Relaxed structures: MgO

A uniaxial stress strained MgO along [001]. Positive strain is tensile. The atoms and the rest of the lattice relaxed, so that the only stress is the imposed one.

MgO (P42/mnm), -2% uniaxial strain along [001], relaxed in PBEsol (VASP):
{"group": "P4_2/mnm", "cell": {"a": 5.552, "c": 3.209}, "sites": [["Mg", "4g", 0.1779, 0.1779, 0.5], ["O", "4f", 0.1815, 0.8185, 0.5]]}

MgO (P42/mnm), -1% uniaxial strain along [001], relaxed in PBEsol (VASP):
{"group": "P4_2/mnm", "cell": {"a": 5.529, "c": 3.242}, "sites": [["Mg", "4g", 0.1787, 0.1787, 0.5], ["O", "4f", 0.1825, 0.8175, 0.5]]}

MgO (P42/mnm), +1% uniaxial strain along [001], relaxed in PBEsol (VASP):
{"group": "P4_2/mnm", "cell": {"a": 5.481, "c": 3.307}, "sites": [["Mg", "4g", 0.1803, 0.1803, 0.5], ["O", "4f", 0.1845, 0.8155, 0.5]]}

MgO (P42/mnm), +2% uniaxial strain along [001], relaxed in PBEsol (VASP):
{"group": "P4_2/mnm", "cell": {"a": 5.455, "c": 3.34}, "sites": [["Mg", "4g", 0.1812, 0.1812, 0.5], ["O", "4f", 0.1856, 0.8144, 0.5]]}

MgO (P42/mnm), +2% uniaxial strain along [001], other dimensions held, relaxed in PBEsol (VASP):
{"group": "P4_2/mnm", "cell": {"a": 5.506, "c": 3.34}, "sites": [["Mg", "4g", 0.1805, 0.1805, 0.5], ["O", "4f", 0.1847, 0.8153, 0.5]]}
